Crystal record: Ti6GaAs (P-6m2)

The starting structure is that of Mn3Sn (P6_3/mmc), with Mn replaced by Ti and Sn replaced by equal parts of Ga and As in one ordered arrangement.

How was it computed?
The geometry is from PBEsol (GPAW, 550 eV cutoff) under symmetry constraints. Values from the machine-learned potential SevenNet-l3i5 follow a separate relaxation.

Computing times, on virtual CPUs of a shared server
Method | k-points | One run
PBEsol (GPAW) | 8×8×8 | 3.4 min on 2 CPUs
SevenNet-l3i5 | n/a | under 1 s on 1 CPU
One run is the wall time to compute the 8-atom cell from scratch, at fixed geometry with those k-points, plus any analysis of its bands, orbitals and charges, which differs between methods.

A machine-learned potential finds that this structure, once disturbed, distorts and gains at least 15 meV per atom. The density of states is a broadened average over interpolated bands, and can be 20% or more from the value at the Fermi level itself. The k-mesh alone can make changes of about 3% in the density of states, so its trend here is hardly resolved.

Where are the atoms?
The crystal is hexagonal (P-6m2). Its primitive cell in POSCAR format:
Ti6GaAs
1.0
-2.8035 4.8558 0
-2.8035 -4.8558 0
0 0 4.5588
Ti Ga As
6 1 1
Direct
0.8297 0.6594 0.5
0.3406 0.1703 0.5
0.8297 0.1703 0.5
0.1684 0.3369 0
0.6631 0.8316 0
0.1684 0.8316 0
0.3333 0.6667 0.5
0.6667 0.3333 0

What does the calculation predict?
Method | Formation energy (eV/atom) | Volume per atom (Å³) | Bulk modulus (GPa) | Density of states at E_F (states/eV per atom)
PBEsol | −0.441 | 15.52 | n/a | 0.90
SevenNet-l3i5 | −0.469 | 16.06 | 139 | n/a

It has no band gap in PBEsol, and the states at the Fermi level are mainly Ti d.

What is known of its stability?
At 0 K, SevenNet-l3i5 finds no imaginary vibration in a supercell of 64 atoms.